Relaxed structures: HfZr3O8

In HfZr3O8, every O atom was replaced by S or Se. Each began in the structure of HfZr3O8, and the atoms and the lattice relaxed within its symmetry.

HfZr3Se8 (Cmmm), unstable to distortion according to a learned potential, relaxed in PBEsol (VASP):
{"group": "Cmmm", "cell": {"a": 8.296, "b": 13.243, "c": 4.924}, "sites": [["Hf", "2c", 0, 0.5, 0.5], ["Se", "4i", 0, 0.1134, 0], ["Se", "4i", 0, 0.3877, 0], ["Se", "8q", 0.2469, 0.364, 0.5], ["Zr", "2d", 0, 0, 0.5], ["Zr", "4e", 0.25, 0.25, 0]]}
